Relaxed structures: Ca3SiO

In Ca3SiO, every Ca atom was replaced by Mg, Zn or Cd. Each began in the structure of Ca3SiO, and the atoms and the lattice relaxed within its symmetry.

Mg3SiO (Imma), relaxed in r2SCAN (VASP):
{"group": "Imma", "cell": {"a": 5.899, "b": 8.346, "c": 5.915}, "sites": [["Mg", "4e", 0, 0.25, 0.021], ["Mg", "8g", 0.25, 0.0106, 0.75], ["O", "4a", 0, 0, 0], ["Si", "4e", 0, 0.25, 0.5001]]}

Mg3SiO (Imma), relaxed in PBEsol (VASP):
{"group": "Imma", "cell": {"a": 5.914, "b": 8.365, "c": 5.934}, "sites": [["Mg", "4e", 0, 0.25, 0.0246], ["Mg", "8g", 0.25, 0.0124, 0.75], ["O", "4a", 0, 0, 0], ["Si", "4e", 0, 0.25, 0.5001]]}

Zn3SiO (Imma), unstable to distortion according to a learned potential, relaxed in PBEsol (VASP):
{"group": "Imma", "cell": {"a": 5.231, "b": 9.754, "c": 5.706}, "sites": [["O", "4a", 0, 0, 0], ["Si", "4e", 0, 0.25, 0.5034], ["Zn", "4e", 0, 0.25, 0.0864], ["Zn", "8g", 0.25, 0.0854, 0.75]]}

Cd3SiO (Imma), unstable to distortion according to a learned potential, relaxed in PBEsol (VASP):
{"group": "Imma", "cell": {"a": 6.057, "b": 9.145, "c": 6.649}, "sites": [["Cd", "4e", 0, 0.25, 0.8792], ["Cd", "8g", 0.25, 0.0767, 0.25], ["O", "4a", 0, 0, 0], ["Si", "4e", 0, 0.25, 0.4892]]}

Cd3SiO (Imma), held on the lattice of Ca3SiO, relaxed in r2SCAN (VASP):
{"group": "Imma", "cell": {"a": 6.651, "b": 9.409, "c": 6.677}, "sites": [["Cd", "4e", 0, 0.25, 0.1308], ["Cd", "8g", 0.25, 0.0792, 0.75], ["O", "4a", 0, 0, 0], ["Si", "4e", 0, 0.25, 0.5229]]}

Cd3SiO (Imma), held on the lattice of Ca3SiO, relaxed in PBEsol (VASP):
{"group": "Imma", "cell": {"a": 6.592, "b": 9.322, "c": 6.615}, "sites": [["Cd", "4e", 0, 0.25, 0.127], ["Cd", "8g", 0.25, 0.0786, 0.75], ["O", "4a", 0, 0, 0], ["Si", "4e", 0, 0.25, 0.5214]]}
